Relaxed structures: CuFeSb

Films of CuFeSb with (11-20) faces were cut to different thicknesses. Each has the bulk's composition, and bare surfaces. The in-plane lattice was held at the bulk's, and all atoms relaxed.

The (11-20) surface of CuFeSb (R3m), 4.1 Å film, spin-polarized, relaxed in r2SCAN:
12
Lattice="7.1552 -0.0015 0 -2.3921 6.7569 0 0 0 15.03" pbc="T T F"
Sb 3.472 4.94 6.04
Sb 1.109 1.629 6.172
Fe -1.13 3.252 6.415
Fe -1.336 5.805 6.577
Cu 5.767 0.659 6.809
Cu 3.124 0.284 7.397
Cu 1.928 3.663 7.633
Cu 4.571 4.038 8.221
Fe -0.14 2.426 8.453
Fe -2.326 6.631 8.615
Sb -0.087 5.008 8.857
Sb 4.668 1.561 8.99

The (11-20) surface of CuFeSb (R3m), 4.1 Å film, spin-polarized, relaxed in PBEsol:
12
Lattice="7.0231 -0.0007 0 -2.3472 6.6301 0 0 0 15.03" pbc="T T F"
Sb 3.16 4.867 6.324
Sb 1.168 1.629 6.42
Fe -1.075 3.324 6.49
Fe -1.481 5.729 6.621
Cu 5.699 0.759 6.655
Cu 0.986 6.583 6.848
Cu 2.159 3.268 8.181
Fe -0.307 2.413 8.409
Cu 4.525 4.074 8.375
Fe 0.098 0.009 8.54
Sb -0.005 4.944 8.61
Sb 4.334 1.551 8.706

The (11-20) surface of CuFeSb (R3m), 6.1 Å film, spin-polarized, relaxed in r2SCAN:
18
Lattice="7.1552 -0.0015 0 -2.3921 6.7569 0 0 0 17.0599" pbc="T T F"
Sb 3.302 5.054 5.796
Sb 1.448 1.513 6.166
Cu 5.998 0.761 6.551
Cu 1.232 6.22 6.814
Fe -1.731 6.029 7.22
Fe 4.821 3.667 7.371
Fe 2.123 0.546 8.53
Sb 4.52 1.366 8.53
Fe 0.085 1.71 8.53
Cu 2.389 3.133 8.53
Sb 0.074 4.511 8.53
Cu 3.21 5.462 8.53
Fe 4.821 3.667 9.688
Fe -1.731 6.029 9.839
Cu 1.232 6.22 10.246
Cu 5.998 0.761 10.509
Sb 1.448 1.513 10.894
Sb 3.302 5.054 11.264

The (11-20) surface of CuFeSb (R3m), 6.1 Å film, spin-polarized, relaxed in PBEsol:
18
Lattice="7.0231 -0.0007 0 -2.3472 6.6301 0 0 0 17.0599" pbc="T T F"
Sb 3.21 4.878 5.872
Sb 1.391 1.542 6.191
Cu 5.878 0.735 6.55
Cu 1.144 6.129 6.785
Fe -1.645 5.891 7.203
Fe 4.798 3.569 7.389
Fe 2.042 0.576 8.53
Sb 4.421 1.307 8.53
Fe 0.035 1.748 8.53
Cu 2.376 3.111 8.53
Sb 0.092 4.403 8.53
Cu 3.245 5.406 8.53
Fe 4.798 3.569 9.671
Fe -1.645 5.891 9.857
Cu 1.144 6.129 10.275
Cu 5.878 0.735 10.51
Sb 1.391 1.542 10.869
Sb 3.21 4.878 11.188

The (11-20) surface of CuFeSb (R3m), 8.1 Å film, spin-polarized, relaxed in r2SCAN:
24
Lattice="7.1552 -0.0015 0 -2.3921 6.7569 0 0 0 19.0899" pbc="T T F"
Sb 1.012 1.834 6.24
Sb 3.427 4.913 6.187
Fe 5.855 3.398 6.456
Cu 5.852 0.743 6.561
Fe -1.338 5.971 6.583
Cu 1.25 6.403 6.795
Cu 2.188 3.363 8.196
Sb 4.323 1.596 8.492
Fe -0.258 2.444 8.47
Cu 4.551 4.222 8.501
Sb 0.022 5.037 8.601
Fe 4.653 6.726 8.568
Sb 1.218 1.659 10.489
Fe 5.85 3.347 10.521
Cu 5.747 0.844 10.589
Sb 3.127 4.975 10.597
Fe -1.454 5.822 10.62
Cu 0.992 6.741 10.894
Cu 2.446 3.024 12.295
Fe -0.142 2.593 12.507
Cu 4.656 4.121 12.529
Fe 7.052 0.02 12.634
Sb -0.185 5.212 12.849
Sb 4.623 1.534 12.903

The (11-20) surface of CuFeSb (R3m), 8.1 Å film, spin-polarized, relaxed in PBEsol:
24
Lattice="7.0231 -0.0007 0 -2.3472 6.6301 0 0 0 19.0899" pbc="T T F"
Sb 3.243 4.774 6.301
Sb 1.113 1.675 6.411
Fe -1.168 3.341 6.538
Cu 5.735 0.716 6.58
Fe -1.432 5.725 6.648
Cu 1.026 6.498 6.69
Cu 2.155 3.276 8.36
Sb 4.262 1.56 8.51
Fe -0.277 2.422 8.509
Cu 4.514 4.148 8.534
Fe 0.022 0.02 8.564
Sb 0.069 4.993 8.592
Sb 1.243 1.678 10.498
Fe -1.151 3.335 10.526
Cu 5.687 0.833 10.556
Sb 3.088 4.875 10.579
Fe -1.45 5.737 10.581
Cu 0.982 6.591 10.73
Fe -0.259 2.41 12.442
Cu 2.2 3.183 12.4
Cu 4.561 4.031 12.509
Fe 0.005 0.026 12.552
Sb -0.061 4.99 12.678
Sb 4.416 1.459 12.789
